Relaxed structures: Pb3SSe2

Films of Pb3SSe2 were cut with (010) or (100) faces. Each has the bulk's composition, and bare surfaces. Indices refer to the conventional cell of the ordered crystal (P21/m). On the cubic axes of the simpler crystal in which S and Se aren't told apart, (010) is of the type {110} and (100) is of the type {211}. The in-plane lattice was held at the bulk's, and all atoms relaxed.

Pb3SSe2 (P21/m), relaxed in optPBE-vdW (VASP):
{"group": "P2_1/m", "cell": {"a": 7.56, "b": 4.365, "c": 10.694, "beta": 90.01}, "sites": [["Pb", "2e", 0.0885, 0.25, 0.1694], ["Pb", "2e", 0.2601, 0.75, 0.4971], ["Pb", "2e", 0.4218, 0.25, 0.8276], ["S", "2e", 0.4169, 0.25, 0.334], ["Se", "2e", 0.0835, 0.25, 0.6631], ["Se", "2e", 0.2502, 0.75, 0.9962]]}

Pb3SSe2 (P21/m), relaxed in vdW-DF-C09 (SIESTA):
{"group": "P2_1/m", "cell": {"a": 7.454, "b": 4.301, "c": 10.538, "beta": 90.04}, "sites": [["Pb", "2e", 0.0891, 0.25, 0.1695], ["Pb", "2e", 0.2606, 0.75, 0.497], ["Pb", "2e", 0.4221, 0.25, 0.8273], ["S", "2e", 0.4168, 0.25, 0.3339], ["Se", "2e", 0.0834, 0.25, 0.6628], ["Se", "2e", 0.2501, 0.75, 0.9956]]}

The (010) surface of Pb3SSe2 (P21/m), 8.5 Å film, relaxed in optPBE-vdW (VASP):
24
Lattice="10.6945 0.0012 0 0.0003 7.5598 0 0 0 19.3944" pbc="T T F"
Pb 8.923 0.625 6.438
Pb 1.868 3.11 6.444
Se 3.591 0.685 6.476
Pb 5.413 5.506 6.453
Se 10.607 5.715 6.458
S 7.08 3.213 6.691
S 3.543 4.438 8.222
Se 0.001 1.91 8.334
Pb 1.819 6.879 8.343
Se 7.092 6.986 8.33
Pb 5.328 1.944 8.436
Pb 8.899 4.417 8.423
Pb 1.796 3.144 10.971
Pb 5.367 5.617 10.958
Se 3.603 0.575 11.064
Pb 8.876 0.682 11.051
Se -0.001 5.65 11.06
S 7.152 3.123 11.173
S 3.614 4.348 12.703
Se 0.087 1.846 12.936
Pb 5.282 2.055 12.941
Se 7.104 6.876 12.919
Pb 8.826 4.452 12.95
Pb 1.771 6.936 12.957

The (010) surface of Pb3SSe2 (P21/m), 8.5 Å film, relaxed in vdW-DF-C09 (SIESTA):
24
Lattice="10.5358 0.0036 0 0.002 7.4543 0 0 0 19.3944" pbc="T T F"
Se 3.575 0.609 6.542
Pb 8.764 0.652 6.486
Pb 1.838 3.095 6.527
Pb 5.299 5.462 6.534
Se 10.487 5.571 6.533
S 7.024 3.103 6.719
Se 0.031 1.83 8.398
S 3.53 4.33 8.357
Pb 1.797 6.761 8.424
Se 7.027 6.843 8.401
Pb 5.274 1.904 8.505
Pb 8.769 4.321 8.501
Pb 1.769 3.137 10.894
Pb 5.264 5.554 10.889
Se 3.511 0.615 10.993
Pb 8.741 0.697 10.97
S 7.008 3.128 11.037
Se 10.507 5.628 10.997
S 3.513 4.355 12.675
Se 0.051 1.886 12.861
Pb 5.239 1.996 12.86
Pb 8.7 4.363 12.867
Pb 1.774 6.806 12.908
Se 6.963 6.849 12.853

The (100) surface of Pb3SSe2 (P21/m), 14.8 Å film, relaxed in HSE06 (VASP):
24
Lattice="10.5703 0 0 0 4.3139 0 0 0 26.5258" pbc="T T F"
Se 3.501 3.235 6.374
Pb 8.609 3.235 6.747
Pb 5.013 1.078 7.45
Se 10.287 1.078 7.486
Pb 1.967 3.235 8.697
S 7.155 3.235 9.01
S 3.554 1.078 9.822
Pb 8.729 1.078 10.118
Pb 5.296 3.235 11.321
Se 10.559 3.235 11.491
Se 6.921 1.078 12.607
Pb 1.687 1.078 12.653
Se 3.648 3.235 13.919
Pb 8.883 3.235 13.872
Se 0.01 1.078 15.035
Pb 5.273 1.078 15.205
Pb 1.84 3.235 16.408
S 7.015 3.235 16.704
S 3.414 1.078 17.515
Pb 8.602 1.078 17.829
Se 0.282 3.235 19.039
Pb 5.556 3.235 19.076
Pb 1.961 1.078 19.779
Se 7.069 1.078 20.151

The (100) surface of Pb3SSe2 (P21/m), 14.8 Å film, relaxed in PBEsol (VASP):
24
Lattice="10.456 0 0 0 4.2685 0 0 0 26.5258" pbc="T T F"
Se 3.464 3.201 6.51
Pb 8.573 3.201 6.851
Pb 4.979 1.067 7.603
Se 10.282 1.067 7.608
Pb 1.895 3.201 8.826
S 7.051 3.201 9.051
S 3.504 1.067 10.011
Pb 8.643 1.067 10.187
Pb 5.214 3.201 11.344
Se 10.442 3.201 11.467
Pb 1.705 1.067 12.629
Se 6.878 1.067 12.659
Se 3.577 3.201 13.867
Pb 8.75 3.201 13.896
Se 0.013 1.067 15.059
Pb 5.241 1.067 15.182
Pb 1.812 3.201 16.339
S 6.951 3.201 16.515
S 3.404 1.067 17.475
Pb 8.56 1.067 17.7
Se 0.173 3.201 18.917
Pb 5.476 3.201 18.922
Pb 1.882 1.067 19.675
Se 6.991 1.067 20.016

The (100) surface of Pb3SSe2 (P21/m), 14.8 Å film, relaxed in r2SCAN (VASP):
24
Lattice="10.5868 0 0 0 4.3204 0 0 0 26.5258" pbc="T T F"
Se 3.502 3.24 6.388
Pb 8.631 3.24 6.748
Pb 5.025 1.08 7.463
Se 10.325 1.08 7.495
Pb 1.951 3.24 8.716
S 7.163 3.24 9.008
S 3.556 1.08 9.857
Pb 8.745 1.08 10.124
Pb 5.292 3.24 11.324
Se 10.576 3.24 11.484
Pb 1.701 1.08 12.638
Se 6.937 1.08 12.616
Se 3.649 3.24 13.909
Pb 8.885 3.24 13.888
Se 0.01 1.08 15.041
Pb 5.294 1.08 15.202
Pb 1.841 3.24 16.401
S 7.03 3.24 16.669
S 3.423 1.08 17.517
Pb 8.634 1.08 17.81
Se 0.261 3.24 19.031
Pb 5.561 3.24 19.063
Pb 1.955 1.08 19.778
Se 7.084 1.08 20.137

The (100) surface of Pb3SSe2 (P21/m), 14.8 Å film, relaxed in optPBE-vdW (VASP):
24
Lattice="10.6945 0 0 0 4.365 0 0 0 26.5258" pbc="T T F"
Se 3.522 3.274 6.341
Pb 8.762 3.274 6.683
Pb 5.056 1.091 7.453
Se 10.485 1.091 7.454
Pb 1.959 3.274 8.72
S 7.232 3.274 8.941
S 3.577 1.091 9.913
Pb 8.835 1.091 10.092
Pb 5.345 3.274 11.311
Se 10.684 3.274 11.438
Pb 1.724 1.091 12.622
Se 7.023 1.091 12.634
Se 3.671 3.274 13.892
Pb 8.969 3.274 13.903
Se 0.01 1.091 15.088
Pb 5.349 1.091 15.215
Pb 1.858 3.274 16.433
S 7.116 3.274 16.613
S 3.462 1.091 17.585
Pb 8.734 1.091 17.806
Se 0.208 3.274 19.071
Pb 5.637 3.274 19.073
Pb 1.931 1.091 19.843
Se 7.172 1.091 20.185

The (100) surface of Pb3SSe2 (P21/m), 14.8 Å film, relaxed in vdW-DF-C09 (SIESTA):
24
Lattice="10.5358 0 0 0 4.3019 0 0 0 26.5258" pbc="T T F"
Se 3.479 3.226 6.473
Pb 8.625 3.226 6.765
Se 10.361 1.075 7.549
Pb 5.04 1.075 7.569
Pb 1.895 3.226 8.821
S 7.081 3.226 9.004
S 3.532 1.075 10.025
Pb 8.712 1.075 10.162
Pb 5.248 3.226 11.321
Se 10.515 3.226 11.446
Pb 1.738 1.075 12.617
Se 6.935 1.075 12.661
Se 3.6 3.226 13.864
Pb 8.797 3.226 13.908
Se 0.019 1.075 15.08
Pb 5.286 1.075 15.205
Pb 1.823 3.226 16.364
S 7.003 3.226 16.501
S 3.454 1.075 17.522
Pb 8.64 1.075 17.705
Se 0.174 3.226 18.976
Pb 5.495 3.226 18.957
Pb 1.909 1.075 19.76
Se 7.055 1.075 20.052
